Relaxed structures: W6C5

Films of W6C5 were cut with (010) or (110) faces. Each has the bulk's composition, and bare surfaces. The in-plane lattice was held at the bulk's, and all atoms relaxed.

The (010) surface of W6C5 (C2/m), 9.1 Å film, relaxed in PBEsol (GPAW):
22
Lattice="5.2408 -0.0001 0 -1.7488 4.9639 0 0 0 20.7343" pbc="T T F"
C 0 0 6.525
C 1.746 2.482 6.527
W 3.5 1.262 6.788
W -0.008 3.701 6.788
W 0.8 1.284 8.028
W 2.692 3.68 8.028
C 2.62 0 8.101
W 3.541 1.334 9.53
W -0.049 3.63 9.53
C 0 0 9.6
C 1.746 2.482 9.682
C 2.62 0 11.052
C -0.874 2.482 11.134
W 0.825 1.148 11.204
W 2.667 3.816 11.204
C 1.746 2.482 12.634
W 3.566 1.198 12.706
W -0.074 3.766 12.706
W 0.866 1.219 13.946
W 2.626 3.744 13.946
C 2.62 0 14.207
C -0.874 2.482 14.209

The (010) surface of W6C5 (C2/m), 9.1 Å film, relaxed in PBE (CP2K):
22
Lattice="5.2672 0.0003 0 -1.7573 4.9907 0 0 0 20.7343" pbc="T T F"
C 0 0 6.513
C 1.755 2.495 6.515
W 3.51 1.259 6.767
W 0 3.732 6.767
W 0.787 1.302 8.01
W 2.723 3.689 8.01
C 2.634 0 8.094
W 3.558 1.347 9.522
W -0.048 3.644 9.522
C 0 0 9.597
C 1.755 2.495 9.678
C 2.634 0 11.057
C -0.879 2.495 11.137
W 0.831 1.148 11.212
W 2.679 3.843 11.212
C 1.755 2.495 12.64
W 3.602 1.194 12.724
W -0.092 3.797 12.724
W 0.879 1.236 13.967
W 2.631 3.755 13.967
C 2.634 0 14.219
C -0.879 2.495 14.222

The (110) surface of W6C5 (C2/m), 8.7 Å film, relaxed in PBE (CP2K):
22
Lattice="5.2672 0.0001 0 -0.8787 5.22 0 0 0 21.0866" pbc="T T F"
C 1.859 3.888 6.72
W 0.917 2.077 6.797
W 3.483 0.44 7.411
C 4.356 2.454 7.402
W 0.104 4.315 8.037
C 1.704 1.186 8.379
W 2.8 3.061 8.651
C 3.551 5.03 9.055
W -0.124 1.817 9.587
C 0.93 3.784 9.803
W 2.71 0.596 10.211
W 4.309 4.179 10.876
C 0.822 0.991 11.284
W 1.876 2.958 11.5
C 2.59 4.965 12.032
W 4.22 1.714 12.435
C 0.048 3.589 12.708
W 1.648 0.46 13.05
C 2.663 2.321 13.684
W 3.536 4.335 13.675
W 0.835 2.698 14.289
C -0.107 0.887 14.367
